Relaxed structures: Ba2LaTaO6

Hydrostatic pressure was applied to Ba2LaTaO6. The atoms and the lattice relaxed at each pressure.

Ba2LaTaO6 (Pmm2), relaxed in WC (GPAW):
{"group": "Pmm2", "cell": {"a": 4.058, "b": 7.95, "c": 5.521}, "sites": [["Ba", "2g", 0, 0.253, 0.8624], ["La", "1d", 0.5, 0.5, 0.4005], ["O", "1a", 0, 0, 0.4101], ["O", "1b", 0, 0.5, 0.5684], ["O", "1c", 0.5, 0, 0.0465], ["O", "1d", 0.5, 0.5, 0.9915], ["O", "2h", 0.5, 0.2107, 0.5463], ["Ta", "1c", 0.5, 0, 0.3851]]}

Ba2LaTaO6 (Pmm2), at 2 GPa, relaxed in PBEsol (VASP):
{"group": "Pmm2", "cell": {"a": 4.051, "b": 7.924, "c": 5.342}, "sites": [["Ba", "2g", 0, 0.2536, 0.8667], ["La", "1d", 0.5, 0.5, 0.4014], ["O", "1a", 0, 0, 0.4151], ["O", "1b", 0, 0.5, 0.5678], ["O", "1c", 0.5, 0, 0.038], ["O", "1d", 0.5, 0.5, 0.9806], ["O", "2h", 0.5, 0.2127, 0.5481], ["Ta", "1c", 0.5, 0, 0.387]]}

Ba2LaTaO6 (Pmm2), at 4 GPa, relaxed in PBEsol (VASP):
{"group": "Pmm2", "cell": {"a": 4.07, "b": 7.98, "c": 5.11}, "sites": [["Ba", "2g", 0, 0.254, 0.8755], ["La", "1d", 0.5, 0.5, 0.4056], ["O", "1a", 0, 0, 0.4216], ["O", "1b", 0, 0.5, 0.5652], ["O", "1c", 0.5, 0, 0.0269], ["O", "1d", 0.5, 0.5, 0.9657], ["O", "2h", 0.5, 0.2142, 0.5466], ["Ta", "1c", 0.5, 0, 0.3903]]}

Ba2LaTaO6 (Pmm2), at 8 GPa, relaxed in PBEsol (VASP):
{"group": "Pmm2", "cell": {"a": 4.08, "b": 8.057, "c": 4.793}, "sites": [["Ba", "2g", 0, 0.2554, 0.8905], ["La", "1d", 0.5, 0.5, 0.4094], ["O", "1a", 0, 0, 0.4323], ["O", "1b", 0, 0.5, 0.5617], ["O", "1c", 0.5, 0, 0.0103], ["O", "1d", 0.5, 0.5, 0.9454], ["O", "2h", 0.5, 0.217, 0.5414], ["Ta", "1c", 0.5, 0, 0.3967]]}

Ba2LaTaO6 (Pmm2), at 8 GPa, relaxed in WC (GPAW):
{"group": "Pmm2", "cell": {"a": 4.097, "b": 8.077, "c": 4.792}, "sites": [["Ba", "2g", 0, 0.2544, 0.893], ["La", "1d", 0.5, 0.5, 0.411], ["O", "1a", 0, 0, 0.4299], ["O", "1b", 0, 0.5, 0.5596], ["O", "1c", 0.5, 0, 0.0099], ["O", "1d", 0.5, 0.5, 0.9454], ["O", "2h", 0.5, 0.216, 0.5409], ["Ta", "1c", 0.5, 0, 0.3962]]}
